Computed properties of Ti2TaMo5 (P4/mmm)

This crystal was modelled from Ti2TaMo5 (I4/mmm) by rearranging the Ti and Ta atoms into a pattern of space group P4/mmm.

The geometry is from r2SCAN (VASP, 450 eV cutoff) under symmetry constraints. Values from PBEsol (VASP) and the machine-learned potential MACE-MPA-0 follow a separate relaxation.

Computing times, on virtual CPUs of a shared Intel Xeon server
Method | k-points | One run
r2SCAN (VASP) | 6×6×6 | 3.5 min on 12 CPUs
PBEsol (VASP) | 6×6×6 | 3 min on 6 CPUs
OFR2 (VASP) | 6×6×6 | 2.9 min on 8 CPUs
MACE-MPA-0 | n/a | 1.1 s on 1 CPU
One run is the wall time to compute the 16-atom cell from scratch, at fixed geometry with those k-points, plus any analysis of its bands, orbitals and charges, which differs between methods.

The density of states is a broadened average over interpolated bands, and can be 20% or more from the value at the Fermi level itself. The k-mesh alone can make changes of about 3% in the density of states, so its trend here is hardly resolved.

The crystal is tetragonal, P4/mmm (No. 123), with a = 6.335 Å, c = 6.342 Å. Its sites are Ti 1a (0, 0, 0), 1d (1/2, 1/2, 1/2), 2e (0, 1/2, 1/2); Ta 2f (0, 1/2, 0); Mo 1c (1/2, 1/2, 0), 1b (0, 0, 1/2), 8r (0.250, 0.250, 0.251).

Method | Formation energy (eV/atom) | Volume per atom (Å³) | Bulk modulus (GPa) | Density of states within 0.4 eV of E_F (states/eV per atom)
r2SCAN | −0.099 | 15.91 | n/a | 1.03
PBEsol | −0.118 | 15.52 | n/a | 1.01
MACE-MPA-0 | −0.120 | 16.13 | 211 | n/a

It has no band gap in r2SCAN, and the states at the Fermi level are mainly Mo d and Ti d.

At 0 K, MACE-MPA-0 finds no imaginary vibration at the zone centre.